Relaxed structures: MoReS2Se2

In MoReS2Se2, every Re atom was replaced by Nb, Ta or W. Each began in the structure of MoReS2Se2, and the atoms and the lattice relaxed within its symmetry.

MoTaS2Se2 (P-6m2), held on the lattice of MoReS2Se2, relaxed in PBE+D3(BJ):
{"group": "P-6m2", "cell": {"a": 3.258, "c": 12.167}, "sites": [["Mo", "1b", 0, 0, 0.5], ["S", "2g", 0, 0, 0.1297], ["Se", "2h", "1/3", "2/3", 0.3623], ["Ta", "1c", "1/3", "2/3", 0]]}
